Relaxed structures: PbS

In PbS, one Pb atom in 16 was replaced by Se, Nb or Pd. All runs used one cell of 32 atoms, in which the atoms and the lattice relaxed.

PbS (Fm-3m), relaxed in SG4 (VASP):
{"group": "Fm-3m", "cell": {"a": 5.89}, "sites": [["Pb", "4a", 0, 0, 0], ["S", "4b", 0, 0, 0.5]]}

Se substituting for Pb in PbS (Fm-3m), 1 in 16, spin-polarized, relaxed in r2SCAN (VASP):
{"group": "I4mm", "cell": {"a": 11.982, "c": 11.931}, "sites": [["Pb", "2a", 0, 0, 0.5093], ["Pb", "4b", 0, 0.5, 0.0011], ["Pb", "8c", 0.2477, 0.2477, 0.0001], ["Pb", "8d", 0, 0.247, 0.755], ["Pb", "8d", 0, 0.2586, 0.2518], ["S", "2a", 0, 0, 0.2288], ["S", "2a", 0, 0, 0.7386], ["S", "4b", 0, 0.5, 0.2452], ["S", "8c", 0.2498, 0.2498, 0.2478], ["S", "8d", 0, 0.2497, 0.4925], ["S", "8d", 0, 0.2581, 0.9934], ["Se", "2a", 0, 0, 0.0478]]}

Se substituting for Pb in PbS (Fm-3m), 1 in 16, spin-polarized, relaxed in PBEsol (Quantum ESPRESSO) (doubtful):
{"group": "I4mm", "cell": {"a": 11.801, "c": 11.739}, "sites": [["Pb", "2a", 0, 0, 0.5071], ["Pb", "4b", 0, 0.5, 0.4989], ["Pb", "8c", 0.2484, 0.2484, 0.9998], ["Pb", "8d", 0, 0.2481, 0.7516], ["Pb", "8d", 0, 0.2554, 0.2487], ["S", "2a", 0, 0, 0.2218], ["S", "2a", 0, 0, 0.7408], ["S", "4b", 0, 0.5, 0.2465], ["S", "8c", 0.2499, 0.2499, 0.2488], ["S", "8d", 0, 0.2495, 0.4984], ["S", "8d", 0, 0.2577, 0.9993], ["Se", "2a", 0, 0, 0.0326]]}

Nb substituting for Pb in PbS (Fm-3m), 1 in 16, spin-polarized, relaxed in r2SCAN (VASP):
{"group": "Im-3m", "cell": {"a": 11.865}, "sites": [["Nb", "2a", 0, 0, 0], ["Pb", "6b", 0, 0, 0.5], ["Pb", "24h", 0, 0.2481, 0.2481], ["S", "8c", 0.25, 0.25, 0.25], ["S", "12d", 0, 0.25, 0.5], ["S", "12e", 0, 0, 0.2323]]}

Nb substituting for Pb in PbS (Fm-3m), 1 in 16, spin-polarized, relaxed in PBEsol (Quantum ESPRESSO) (doubtful):
{"group": "Im-3m", "cell": {"a": 11.71}, "sites": [["Nb", "2a", 0, 0, 0], ["Pb", "6b", 0, 0, 0.5], ["Pb", "24h", 0, 0.2489, 0.2489], ["S", "8c", 0.25, 0.25, 0.25], ["S", "12d", 0, 0.25, 0.5], ["S", "12e", 0, 0, 0.2186]]}

Pd substituting for Pb in PbS (Fm-3m), 1 in 16, relaxed in r2SCAN (VASP):
{"group": "Im-3m", "cell": {"a": 11.836}, "sites": [["Pb", "6b", 0, 0, 0.5], ["Pb", "24h", 0, 0.2476, 0.2476], ["Pd", "2a", 0, 0, 0], ["S", "8c", 0.25, 0.25, 0.25], ["S", "12d", 0, 0.25, 0.5], ["S", "12e", 0, 0, 0.2301]]}

Pd substituting for Pb in PbS (Fm-3m), 1 in 16, relaxed in PBEsol (Quantum ESPRESSO):
{"group": "Im-3m", "cell": {"a": 11.674}, "sites": [["Pb", "6b", 0, 0, 0.5], ["Pb", "24h", 0, 0.2477, 0.2477], ["Pd", "2a", 0, 0, 0], ["S", "8c", 0.25, 0.25, 0.25], ["S", "12d", 0, 0.25, 0.5], ["S", "12e", 0, 0, 0.2276]]}

Pd substituting for Pb in PbS (Fm-3m), 1 in 16, relaxed in SG4 (VASP):
{"group": "Im-3m", "cell": {"a": 11.655}, "sites": [["Pb", "6b", 0, 0, 0.5], ["Pb", "24h", 0, 0.2476, 0.2476], ["Pd", "2a", 0, 0, 0], ["S", "8c", 0.25, 0.25, 0.25], ["S", "12d", 0, 0.25, 0.5], ["S", "12e", 0, 0, 0.2267]]}

Pd substituting for Pb in PbS (Fm-3m), 1 in 16, relaxed in LDA (GPAW):
{"group": "Im-3m", "cell": {"a": 11.551}, "sites": [["Pb", "6b", 0, 0, 0.5], ["Pb", "24h", 0, 0.2477, 0.2477], ["Pd", "2a", 0, 0, 0], ["S", "8c", 0.25, 0.25, 0.25], ["S", "12d", 0, 0.25, 0.5], ["S", "12e", 0, 0, 0.2268]]}
